Relaxed structures: ScTiCo2

In ScTiCo2, a fraction x of the Ti atoms was replaced by Ga. Every composition used one cell of 12 atoms with 3 of these sites, and the atoms and the lattice relaxed.

ScTiCo2 (I4/mmm), spin-polarized, relaxed in r2SCAN (doubtful):
{"group": "I4/mmm", "cell": {"a": 4.332, "c": 6.119}, "sites": [["Co", "4d", 0, 0.5, 0.25], ["Sc", "2a", 0, 0, 0], ["Ti", "2b", 0, 0, 0.5]]}

ScTiCo2 (I4/mmm), spin-polarized, relaxed in PBEsol:
{"group": "I4/mmm", "cell": {"a": 4.253, "c": 6.02}, "sites": [["Co", "4d", 0, 0.5, 0.25], ["Sc", "2a", 0, 0, 0], ["Ti", "2b", 0, 0, 0.5]]}

Sc3Ti2GaCo6 (Immm), spin-polarized, relaxed in PBEsol:
{"group": "Immm", "cell": {"a": 4.227, "b": 5.968, "c": 12.673}, "sites": [["Co", "4g", 0, 0.2637, 0], ["Co", "8l", 0, 0.2442, 0.3296], ["Ga", "2b", 0, 0.5, 0.5], ["Sc", "2c", 0, 0, 0.5], ["Sc", "4i", 0, 0, 0.1584], ["Ti", "4j", 0, 0.5, 0.1694]]}

Sc3TiGa2Co6 (Immm), relaxed in PBEsol:
{"group": "Immm", "cell": {"a": 4.167, "b": 5.974, "c": 12.503}, "sites": [["Co", "4h", 0, 0.2376, 0.5], ["Co", "8l", 0, 0.2574, 0.1614], ["Ga", "4j", 0, 0.5, 0.3362], ["Sc", "2a", 0, 0, 0], ["Sc", "4i", 0, 0, 0.3247], ["Ti", "2d", 0, 0.5, 0]]}

Sc3TiGa2Co6 (Immm), relaxed in HSE06:
{"group": "Immm", "cell": {"a": 4.182, "b": 6.004, "c": 12.587}, "sites": [["Co", "4h", 0, 0.2366, 0.5], ["Co", "8l", 0, 0.2576, 0.1611], ["Ga", "4j", 0, 0.5, 0.3361], ["Sc", "2a", 0, 0, 0], ["Sc", "4i", 0, 0, 0.3253], ["Ti", "2d", 0, 0.5, 0]]}

ScGaCo2 (I4/mmm), relaxed in r2SCAN:
{"group": "I4/mmm", "cell": {"a": 4.176, "c": 5.905}, "sites": [["Co", "4d", 0, 0.5, 0.25], ["Ga", "2b", 0, 0, 0.5], ["Sc", "2a", 0, 0, 0]]}

ScGaCo2 (started in I4/mmm), relaxed in PBEsol:
{"group": "Immm", "cell": {"a": 4.154, "b": 4.155, "c": 5.874}, "sites": [["Co", "4j", 0, 0.5, 0.2499], ["Ga", "2c", 0, 0, 0.5], ["Sc", "2a", 0, 0, 0]]}

ScGaCo2 (I4/mmm), relaxed in HSE06:
{"group": "I4/mmm", "cell": {"a": 4.174, "c": 5.902}, "sites": [["Co", "4d", 0, 0.5, 0.25], ["Ga", "2b", 0, 0, 0.5], ["Sc", "2a", 0, 0, 0]]}

ScGaCo2 (started in I4/mmm), relaxed in HISS:
{"group": "Immm", "cell": {"a": 4.152, "b": 4.153, "c": 5.872}, "sites": [["Co", "4j", 0, 0.5, 0.25], ["Ga", "2c", 0, 0, 0.5], ["Sc", "2a", 0, 0, 0]]}
